Relaxed structures: Zn2SiO4

In Zn2SiO4, every Si atom was replaced by Ge or Sn. Each began in the structure of Zn2SiO4, and the atoms and the lattice relaxed within its symmetry.

Zn2SiO4 (I-42m), relaxed in AM05 (SIESTA):
{"group": "I-42m", "cell": {"a": 4.768, "c": 7.517}, "sites": [["O", "8i", 0.2053, 0.2053, 0.8805], ["Si", "2a", 0, 0, 0], ["Zn", "4d", 0, 0.5, 0.25]]}

Zn2GeO4 (I-42m), relaxed in AM05 (SIESTA):
{"group": "I-42m", "cell": {"a": 4.757, "c": 8.061}, "sites": [["Ge", "2a", 0, 0, 0], ["O", "8i", 0.2198, 0.2198, 0.8762], ["Zn", "4d", 0, 0.5, 0.25]]}

Zn2SnO4 (I-42m), relaxed in AM05 (SIESTA):
{"group": "I-42m", "cell": {"a": 4.507, "c": 9.686}, "sites": [["O", "8i", 0.2426, 0.2426, 0.8694], ["Sn", "2a", 0, 0, 0], ["Zn", "4d", 0, 0.5, 0.25]]}

Zn2GeO4 (I-42m), held on the lattice of Zn2SiO4, relaxed in AM05 (SIESTA):
{"group": "I-42m", "cell": {"a": 4.769, "c": 7.514}, "sites": [["Ge", "2a", 0, 0, 0], ["O", "8i", 0.226, 0.226, 0.8795], ["Zn", "4d", 0, 0.5, 0.25]]}
